Relaxed structures: Sc2InAlO6

In Sc2InAlO6, every In atom was replaced by Ga, Y, La or Bi. Each began in the structure of Sc2InAlO6, and the atoms and the lattice relaxed within its symmetry.

Sc2YAlO6 (R3), relaxed in PBEsol (VASP):
{"group": "R3", "cell": {"a": 5.296, "c": 14.098}, "sites": [["Al", "3a", 0, 0, 0.6521], ["O", "9b", 0.0018, 0.6429, 0.9203], ["O", "9b", 0.0655, 0.3768, 0.4125], ["Sc", "3a", 0, 0, 0.3523], ["Sc", "3a", 0, 0, 0.8612], ["Y", "3a", 0, 0, 0.1359]]}

Sc2LaAlO6 (R3), relaxed in PBEsol (VASP):
{"group": "R3", "cell": {"a": 5.373, "c": 14.247}, "sites": [["Al", "3a", 0, 0, 0.6547], ["La", "3a", 0, 0, 0.112], ["O", "9b", 0.0104, 0.6704, 0.2607], ["O", "9b", 0.0973, 0.3659, 0.4157], ["Sc", "3a", 0, 0, 0.3434], ["Sc", "3a", 0, 0, 0.8609]]}

Sc2LaAlO6 (R3), held on the lattice of Sc2InAlO6, relaxed in PBEsol (VASP):
{"group": "R3", "cell": {"a": 5.237, "c": 13.981}, "sites": [["Al", "3a", 0, 0, 0.6547], ["La", "3a", 0, 0, 0.1115], ["O", "9b", 0.0148, 0.6727, 0.2596], ["O", "9b", 0.1023, 0.3629, 0.4172], ["Sc", "3a", 0, 0, 0.3419], ["Sc", "3a", 0, 0, 0.8615]]}
